Relaxed structures: GaAl4P2As3

In GaAl4P2As3, one Al atom in 12 (site 3 of 4) was replaced by Zn, Ge or In. All runs used one cell of 30 atoms, in which the atoms and the lattice relaxed.

GaAl4P2As3 (Cm), relaxed in r2SCAN:
{"group": "Cm", "cell": {"a": 13.116, "b": 3.954, "c": 9.688, "beta": 119.5}, "sites": [["Al", "2a", 0.096, 0.5, 0.4004], ["Al", "2a", 0.2053, 0, 0.8095], ["Al", "2a", 0.3995, 0, 0.5915], ["Al", "2a", 0.4961, 0.5, 0.9979], ["As", "2a", 0.0002, 0, 0.7475], ["As", "2a", 0.1, 0.5, 0.1503], ["As", "2a", 0.2001, 0, 0.5529], ["Ga", "2a", 0.3031, 0.5, 0.2004], ["P", "2a", 0.3011, 0.5, 0.9537], ["P", "2a", 0.3985, 0, 0.3458]]}

GaAl4P2As3 (Cm), relaxed in PBEsol:
{"group": "Cm", "cell": {"a": 13.1, "b": 3.949, "c": 9.677, "beta": 119.49}, "sites": [["Al", "2a", 0.0957, 0.5, 0.4005], ["Al", "2a", 0.2056, 0, 0.8102], ["Al", "2a", 0.3994, 0, 0.5908], ["Al", "2a", 0.4959, 0.5, 0.9978], ["As", "2a", 0.0002, 0, 0.7473], ["As", "2a", 0.1003, 0.5, 0.1504], ["As", "2a", 0.2002, 0, 0.5533], ["Ga", "2a", 0.3032, 0.5, 0.2005], ["P", "2a", 0.3012, 0.5, 0.9542], ["P", "2a", 0.3981, 0, 0.345]]}

GaAl4P2As3 (Cm), relaxed in r2SCAN+D3(BJ)-ATM:
{"group": "Cm", "cell": {"a": 13.07, "b": 3.94, "c": 9.654, "beta": 119.5}, "sites": [["Al", "2a", 0.096, 0.5, 0.4004], ["Al", "2a", 0.2053, 0, 0.8096], ["Al", "2a", 0.3994, 0, 0.5915], ["Al", "2a", 0.4961, 0.5, 0.9979], ["As", "2a", 0.0002, 0, 0.7475], ["As", "2a", 0.1001, 0.5, 0.1503], ["As", "2a", 0.2001, 0, 0.553], ["Ga", "2a", 0.3031, 0.5, 0.2004], ["P", "2a", 0.3011, 0.5, 0.9537], ["P", "2a", 0.3985, 0, 0.3456]]}

Zn substituting for Al (site 3 of 4) in GaAl4P2As3 (Cm), 1 in 12, relaxed in r2SCAN:
30
Lattice="6.5554 -5.9231 0.0135 6.5554 5.9231 0.0135 -4.7502 0 8.4247" pbc="T T T"
Al 6.617 -1.968 0.035
Al 0.062 -0.007 0.021
Al 6.593 1.974 0.054
P 8.94 -1.97 0.414
P 2.384 -0.004 0.4
P 8.945 1.974 0.41
Al 2.958 -1.963 1.596
Al 9.513 -0.011 1.61
Zn 2.949 1.974 1.574
As 5.354 -1.974 2.142
As 5.333 1.974 2.144
As 5.354 5.923 2.142
Al 5.942 0.015 3.446
Al 5.942 3.933 3.446
Al 5.953 -3.949 3.469
As 1.817 -1.966 3.776
As 8.373 -0.008 3.79
As 1.815 1.974 3.766
Al 2.45 -3.949 5.061
Al 2.449 0.02 5.064
Al 2.449 3.928 5.064
P 4.773 -3.949 5.536
P 4.781 0.005 5.523
P 4.781 3.944 5.523
Ga 5.319 -1.969 6.77
Ga -1.236 -0.006 6.756
Ga 5.339 1.974 6.753
As 1.209 -3.949 7.174
As 1.19 0.005 7.173
As 1.19 3.944 7.173

Zn substituting for Al (site 3 of 4) in GaAl4P2As3 (Cm), 1 in 12, relaxed in PBEsol:
30
Lattice="6.547 -5.908 0.0162 6.547 5.908 0.0162 -4.7406 0 8.4127" pbc="T T T"
Al 6.613 -1.961 0.04
Al 0.066 -0.008 0.024
Al 6.588 1.969 0.062
P 8.933 -1.974 0.418
P 2.386 0.005 0.402
P 8.936 1.969 0.408
Al 2.953 -1.957 1.589
Al 9.5 -0.012 1.605
Zn 2.944 1.969 1.566
As 5.346 -1.97 2.144
As 5.311 1.969 2.142
As 11.893 0.001 2.16
Al 5.935 0.018 3.449
Al 5.935 3.921 3.449
Al 5.949 -3.939 3.476
As 1.823 1.969 3.745
As 1.817 -1.959 3.77
As 8.364 -0.01 3.786
Al 2.453 -3.939 5.057
Al 2.451 0.024 5.06
Al 2.451 3.914 5.06
P 4.771 -3.939 5.539
P 4.778 0.004 5.524
P 4.778 3.934 5.524
Ga -1.234 -0.006 6.748
Ga 5.335 1.969 6.745
Ga 5.313 -1.963 6.764
As 1.206 -3.939 7.165
As 1.187 0.006 7.164
As 1.187 3.933 7.164

Zn substituting for Al (site 3 of 4) in GaAl4P2As3 (Cm), 1 in 12, relaxed in r2SCAN+D3(BJ)-ATM:
30
Lattice="6.5318 -5.9012 0.0139 6.5318 5.9012 0.0139 -4.7325 0 8.3946" pbc="T T T"
Al 6.593 -1.96 0.035
Al 0.062 -0.007 0.021
Al 6.569 1.967 0.055
P 8.908 -1.964 0.413
P 2.376 -0.003 0.399
P 8.913 1.967 0.41
Al 2.947 -1.956 1.591
Al 9.479 -0.011 1.605
Zn 2.937 1.967 1.568
As 5.335 -1.967 2.135
As 5.311 1.967 2.137
As 5.335 5.901 2.135
Al 5.921 0.015 3.435
Al 5.921 3.919 3.435
Al 5.933 -3.934 3.457
As 1.811 -1.959 3.763
As 8.343 -0.008 3.777
As 1.809 1.967 3.751
Al 2.441 -3.934 5.044
Al 2.441 0.021 5.046
Al 2.441 3.914 5.046
P 4.757 -3.934 5.518
P 4.765 0.004 5.505
P 4.765 3.93 5.505
Ga 5.301 -1.962 6.746
Ga -1.231 -0.005 6.732
Ga 5.32 1.967 6.729
As 1.204 -3.934 7.148
As 1.186 0.005 7.148
As 1.186 3.929 7.148

Ge substituting for Al (site 3 of 4) in GaAl4P2As3 (Cm), 1 in 12, relaxed in r2SCAN:
30
Lattice="6.5652 -5.9615 0.0144 6.5652 5.9615 0.0144 -4.7562 0 8.4054" pbc="T T T"
Al 6.594 -1.977 0.032
Al 0.028 -0.01 0.018
Al 6.617 1.987 0.014
P 8.932 -1.921 0.398
P 2.367 -0.066 0.384
P 8.956 1.987 0.409
Al 2.959 -2.006 1.612
Al 9.524 0.019 1.626
Ge 2.975 1.987 1.572
As 5.353 -1.984 2.143
As 11.919 -0.003 2.157
As 5.414 1.987 2.162
Al 5.935 -3.974 3.436
Al 5.946 -0.014 3.463
Al 5.946 3.988 3.463
As 1.811 -1.99 3.773
As 8.376 0.003 3.787
As 1.81 1.987 3.783
Al 2.468 -0.012 5.046
Al 2.468 3.987 5.046
Al 2.45 -3.974 5.054
P 4.782 -3.974 5.518
P 4.787 0.003 5.525
P 4.787 3.971 5.525
Ga 5.346 -1.986 6.731
Ga -1.219 -0.001 6.716
Ga 5.358 1.987 6.743
As 1.204 0.005 7.149
As 1.204 3.969 7.149
As 1.218 -3.974 7.168

Ge substituting for Al (site 3 of 4) in GaAl4P2As3 (Cm), 1 in 12, relaxed in PBEsol:
30
Lattice="6.5511 -5.9487 0.0126 6.5511 5.9487 0.0126 -4.7483 0 8.3954" pbc="T T T"
Al 6.584 -1.979 0.032
Al 0.033 -0.004 0.019
P 8.926 -1.936 0.399
P 2.375 -0.047 0.386
P 8.935 1.983 0.401
Al 2.952 -2.001 1.603
Al 9.503 0.018 1.616
Ge 2.961 1.983 1.573
As 5.341 -1.981 2.139
As 11.892 -0.002 2.151
As 5.384 1.983 2.152
Al 5.918 -3.966 3.435
Al 5.921 -0.016 3.464
Al 5.921 3.981 3.464
As 1.801 -1.99 3.758
As 8.352 0.007 3.771
As 1.808 1.983 3.774
Al 2.449 -3.966 5.043
Al 2.466 -0.019 5.035
Al 2.466 3.984 5.035
P 4.775 -3.966 5.516
P 4.775 0 5.529
P 4.775 3.965 5.529
Ga 5.337 -1.986 6.721
Ga -1.214 0.003 6.709
Ga 5.34 1.983 6.731
As 1.203 0.002 7.136
As 1.203 3.964 7.136
As 1.208 -3.966 7.153
Al 1.854 1.983 8.404

Ge substituting for Al (site 3 of 4) in GaAl4P2As3 (Cm), 1 in 12, relaxed in r2SCAN+D3(BJ)-ATM:
30
Lattice="6.5404 -5.9391 0.015 6.5404 5.9391 0.015 -4.7374 0 8.3719" pbc="T T T"
Al 6.569 -1.971 0.032
Al 0.028 -0.009 0.018
P 8.9 -1.918 0.4
P 2.36 -0.061 0.385
P 8.922 1.98 0.409
Al 2.948 -1.998 1.606
Al 9.489 0.018 1.621
Ge 2.965 1.98 1.564
As 5.333 -1.977 2.135
As 11.873 -0.003 2.15
As 5.389 1.98 2.153
Al 5.914 -3.959 3.422
Al 5.921 -0.015 3.452
Al 5.921 3.974 3.452
As 1.802 -1.984 3.757
As 8.343 0.004 3.772
As 1.806 1.98 3.762
Al 2.442 -3.959 5.034
Al 2.46 -0.013 5.025
Al 2.46 3.972 5.025
P 4.766 -3.959 5.498
P 4.769 0.002 5.508
P 4.769 3.957 5.508
Ga 5.328 -1.98 6.705
Ga -1.213 0 6.69
Ga 5.337 1.98 6.717
As 1.213 -3.959 7.14
As 1.201 0.005 7.12
As 1.201 3.954 7.12
Al 1.854 1.98 8.386

In substituting for Al (site 3 of 4) in GaAl4P2As3 (Cm), 1 in 12, relaxed in r2SCAN:
30
Lattice="6.5853 -5.9626 0.0024 6.5853 5.9626 0.0024 -4.7862 0 8.4732" pbc="T T T"
Al 6.6 -1.974 0.016
Al 0.015 -0.013 0.013
P 8.945 -1.877 0.327
P 2.359 -0.11 0.324
P 8.998 1.988 0.38
Al 2.973 -2.011 1.612
Al 9.558 0.024 1.614
In 2.972 1.988 1.621
As 5.374 -5.959 2.148
As 5.374 -1.991 2.148
As 5.518 1.988 2.162
Al 5.922 -3.975 3.482
Al 5.985 -0.014 3.467
Al 5.985 3.989 3.467
As 1.832 -1.976 3.797
As 8.417 -0.012 3.799
As 1.742 1.988 3.917
Al 2.438 -3.975 5.083
Al 2.455 -0.009 5.115
Al 2.455 3.984 5.115
P 4.799 0.016 5.527
P 4.799 3.959 5.527
P 4.761 -3.975 5.555
Ga 5.34 -1.972 6.747
Ga -1.246 -0.015 6.744
Ga 5.37 1.988 6.772
As 1.208 -3.975 7.207
As 1.175 0.001 7.21
As 1.175 3.974 7.21
Al 1.864 1.988 8.472

In substituting for Al (site 3 of 4) in GaAl4P2As3 (Cm), 1 in 12, relaxed in PBEsol:
30
Lattice="6.5758 -5.9533 0.0024 6.5758 5.9533 0.0024 -4.7793 0 8.4626" pbc="T T T"
Al 6.592 -1.972 0.018
Al 0.017 -0.012 0.015
P 8.935 -1.879 0.324
P 2.359 -0.105 0.321
P 8.987 1.984 0.374
Al 2.967 -2.008 1.604
Al 9.543 0.023 1.606
In 2.967 1.984 1.617
As 5.365 -5.95 2.147
As 5.365 -1.988 2.147
As 5.507 1.984 2.159
Al 5.91 -3.969 3.483
Al 5.974 -0.015 3.468
Al 5.974 3.984 3.468
As 1.83 -1.972 3.788
As 8.406 -0.013 3.79
As 1.742 1.984 3.908
Al 2.436 -3.969 5.075
Al 2.455 -0.01 5.109
Al 2.455 3.979 5.109
P 4.794 0.016 5.527
P 4.794 3.952 5.527
P 4.755 -3.969 5.554
Ga 5.33 -1.97 6.737
Ga -1.246 -0.014 6.735
Ga 5.363 1.984 6.763
As 1.204 -3.969 7.197
As 1.17 0.001 7.2
As 1.17 3.968 7.2
Al 1.863 1.984 8.46

In substituting for Al (site 3 of 4) in GaAl4P2As3 (Cm), 1 in 12, relaxed in r2SCAN+D3(BJ)-ATM:
30
Lattice="6.5619 -5.9414 0.0025 6.5619 5.9414 0.0025 -4.7691 0 8.4435" pbc="T T T"
Al 6.576 -1.967 0.016
Al 0.014 -0.013 0.014
P 8.913 -1.87 0.325
P 2.351 -0.11 0.322
P 8.967 1.98 0.378
Al 2.963 -2.004 1.606
Al 9.525 0.024 1.608
In 2.962 1.98 1.615
As 5.355 -5.938 2.141
As 5.355 -1.984 2.141
As 5.499 1.98 2.154
Al 5.901 -3.961 3.471
Al 5.964 -0.015 3.455
Al 5.964 3.975 3.455
As 1.826 -1.968 3.783
As 8.388 -0.012 3.785
As 1.736 1.98 3.903
Al 2.428 -3.961 5.065
Al 2.447 -0.01 5.098
Al 2.447 3.971 5.098
P 4.744 -3.961 5.537
P 4.783 0.016 5.508
P 4.783 3.945 5.508
Ga 5.321 -1.965 6.723
Ga -1.241 -0.015 6.72
Ga 5.352 1.98 6.748
As 1.203 -3.961 7.182
As 1.17 0.001 7.185
As 1.17 3.96 7.185
Al 1.858 1.98 8.442
